Relaxed structures: Cs2AgAuCl5F

In Cs2AgAuCl5F, every Cs atom was replaced by K or Rb. Each began in the structure of Cs2AgAuCl5F, and the atoms and the lattice relaxed within its symmetry.

Cs2AgAuCl5F (Fmm2), relaxed in PBEsol (GPAW):
{"group": "Fmm2", "cell": {"a": 10.192, "b": 11.007, "c": 9.65}, "sites": [["Ag", "4a", 0, 0, 0.9851], ["Au", "4a", 0, 0, 0.5121], ["Cl", "4a", 0, 0, 0.2722], ["Cl", "8c", 0, 0.2147, 0.9926], ["Cl", "8d", 0.2305, 0, 0.5113], ["Cs", "8b", 0.25, 0.25, 0.249], ["F", "4a", 0, 0, 0.7249]]}

Cs2AgAuCl5F (Fmm2), relaxed in r2SCAN (VASP):
{"group": "Fmm2", "cell": {"a": 10.329, "b": 11.23, "c": 9.728}, "sites": [["Ag", "4a", 0, 0, 0.9807], ["Au", "4a", 0, 0, 0.5126], ["Cl", "4a", 0, 0, 0.2763], ["Cl", "8c", 0, 0.213, 0.9923], ["Cl", "8d", 0.2257, 0, 0.5133], ["Cs", "8b", 0.25, 0.25, 0.2493], ["F", "4a", 0, 0, 0.7208]]}

Cs2AgAuCl5F (Fmm2), relaxed in PBEsol+D3 (SIESTA):
{"group": "Fmm2", "cell": {"a": 10.197, "b": 10.917, "c": 9.604}, "sites": [["Ag", "4a", 0, 0, 0.9786], ["Au", "4a", 0, 0, 0.5134], ["Cl", "4a", 0, 0, 0.2707], ["Cl", "8c", 0, 0.2187, 0.9927], ["Cl", "8d", 0.232, 0, 0.5128], ["Cs", "8b", 0.25, 0.25, 0.2499], ["F", "4a", 0, 0, 0.7264]]}

K2AgAuCl5F (Fmm2), unstable to distortion according to a learned potential, relaxed in HSE06 (VASP):
{"group": "Fmm2", "cell": {"a": 10.21, "b": 11.252, "c": 9.597}, "sites": [["Ag", "4a", 0, 0, 0.9785], ["Au", "4a", 0, 0, 0.5158], ["Cl", "4a", 0, 0, 0.28], ["Cl", "8c", 0, 0.2147, 0.985], ["Cl", "8d", 0.2246, 0, 0.5209], ["F", "4a", 0, 0, 0.7222], ["K", "8b", 0.25, 0.25, 0.2458]]}

K2AgAuCl5F (Fmm2), unstable to distortion according to a learned potential, relaxed in PBEsol (GPAW):
{"group": "Fmm2", "cell": {"a": 10.01, "b": 10.787, "c": 9.333}, "sites": [["Ag", "4a", 0, 0, 0.9843], ["Au", "4a", 0, 0, 0.5147], ["Cl", "4a", 0, 0, 0.266], ["Cl", "8c", 0, 0.2215, 0.9865], ["Cl", "8d", 0.2343, 0, 0.5172], ["F", "4a", 0, 0, 0.7355], ["K", "8b", 0.25, 0.25, 0.2461]]}

K2AgAuCl5F (Fmm2), unstable to distortion according to a learned potential, relaxed in r2SCAN (VASP):
{"group": "Fmm2", "cell": {"a": 10.071, "b": 11.012, "c": 9.358}, "sites": [["Ag", "4a", 0, 0, 0.9822], ["Au", "4a", 0, 0, 0.5155], ["Cl", "4a", 0, 0, 0.2697], ["Cl", "8c", 0, 0.2201, 0.9855], ["Cl", "8d", 0.2311, 0, 0.5194], ["F", "4a", 0, 0, 0.7321], ["K", "8b", 0.25, 0.25, 0.2454]]}

K2AgAuCl5F (Fmm2), unstable to distortion according to a learned potential, relaxed in PBEsol+D3 (SIESTA):
{"group": "Fmm2", "cell": {"a": 10.008, "b": 10.641, "c": 9.31}, "sites": [["Ag", "4a", 0, 0, 0.9803], ["Au", "4a", 0, 0, 0.5145], ["Cl", "4a", 0, 0, 0.2637], ["Cl", "8c", 0, 0.2262, 0.9875], ["Cl", "8d", 0.2361, 0, 0.5163], ["F", "4a", 0, 0, 0.7349], ["K", "8b", 0.25, 0.25, 0.2495]]}

Rb2AgAuCl5F (Fmm2), unstable to distortion according to a learned potential, relaxed in PBEsol (GPAW):
{"group": "Fmm2", "cell": {"a": 10.083, "b": 10.861, "c": 9.434}, "sites": [["Ag", "4a", 0, 0, 0.9842], ["Au", "4a", 0, 0, 0.5135], ["Cl", "4a", 0, 0, 0.2676], ["Cl", "8c", 0, 0.2191, 0.9896], ["Cl", "8d", 0.2328, 0, 0.514], ["F", "4a", 0, 0, 0.7319], ["Rb", "8b", 0.25, 0.25, 0.2477]]}

Rb2AgAuCl5F (Fmm2), unstable to distortion according to a learned potential, relaxed in r2SCAN (VASP):
{"group": "Fmm2", "cell": {"a": 10.168, "b": 11.075, "c": 9.477}, "sites": [["Ag", "4a", 0, 0, 0.9813], ["Au", "4a", 0, 0, 0.514], ["Cl", "4a", 0, 0, 0.2713], ["Cl", "8c", 0, 0.2178, 0.9891], ["Cl", "8d", 0.2292, 0, 0.516], ["F", "4a", 0, 0, 0.7282], ["Rb", "8b", 0.25, 0.25, 0.2475]]}

Rb2AgAuCl5F (Fmm2), unstable to distortion according to a learned potential, relaxed in PBEsol+D3 (SIESTA):
{"group": "Fmm2", "cell": {"a": 10.086, "b": 10.736, "c": 9.414}, "sites": [["Ag", "4a", 0, 0, 0.9796], ["Au", "4a", 0, 0, 0.5138], ["Cl", "4a", 0, 0, 0.2658], ["Cl", "8c", 0, 0.2236, 0.9904], ["Cl", "8d", 0.2345, 0, 0.5142], ["F", "4a", 0, 0, 0.7318], ["Rb", "8b", 0.25, 0.25, 0.2498]]}

Rb2AgAuCl5F (Fmm2), held on the lattice of Cs2AgAuCl5F, relaxed in HSE06 (VASP):
{"group": "Fmm2", "cell": {"a": 10.555, "b": 11.507, "c": 10.014}, "sites": [["Ag", "4a", 0, 0, 0.9752], ["Au", "4a", 0, 0, 0.5156], ["Cl", "4a", 0, 0, 0.2895], ["Cl", "8c", 0, 0.2078, 0.9859], ["Cl", "8d", 0.2173, 0, 0.5198], ["F", "4a", 0, 0, 0.7131], ["Rb", "8b", 0.25, 0.25, 0.2475]]}

Rb2AgAuCl5F (Fmm2), held on the lattice of Cs2AgAuCl5F, relaxed in PBEsol (GPAW):
{"group": "Fmm2", "cell": {"a": 10.192, "b": 11.007, "c": 9.65}, "sites": [["Ag", "4a", 0, 0, 0.9842], ["Au", "4a", 0, 0, 0.5137], ["Cl", "4a", 0, 0, 0.2734], ["Cl", "8c", 0, 0.2152, 0.9888], ["Cl", "8d", 0.2305, 0, 0.515], ["F", "4a", 0, 0, 0.7262], ["Rb", "8b", 0.25, 0.25, 0.2475]]}

Rb2AgAuCl5F (Fmm2), held on the lattice of Cs2AgAuCl5F, relaxed in r2SCAN (VASP):
{"group": "Fmm2", "cell": {"a": 10.334, "b": 11.228, "c": 9.728}, "sites": [["Ag", "4a", 0, 0, 0.9799], ["Au", "4a", 0, 0, 0.5146], ["Cl", "4a", 0, 0, 0.278], ["Cl", "8c", 0, 0.2137, 0.9878], ["Cl", "8d", 0.2256, 0, 0.5174], ["F", "4a", 0, 0, 0.7225], ["Rb", "8b", 0.25, 0.25, 0.2474]]}

Rb2AgAuCl5F (Fmm2), held on the lattice of Cs2AgAuCl5F, relaxed in PBEsol+D3 (SIESTA):
{"group": "Fmm2", "cell": {"a": 10.199, "b": 10.915, "c": 9.602}, "sites": [["Ag", "4a", 0, 0, 0.9781], ["Au", "4a", 0, 0, 0.5142], ["Cl", "4a", 0, 0, 0.2709], ["Cl", "8c", 0, 0.2194, 0.9895], ["Cl", "8d", 0.2321, 0, 0.5154], ["F", "4a", 0, 0, 0.7272], ["Rb", "8b", 0.25, 0.25, 0.2499]]}
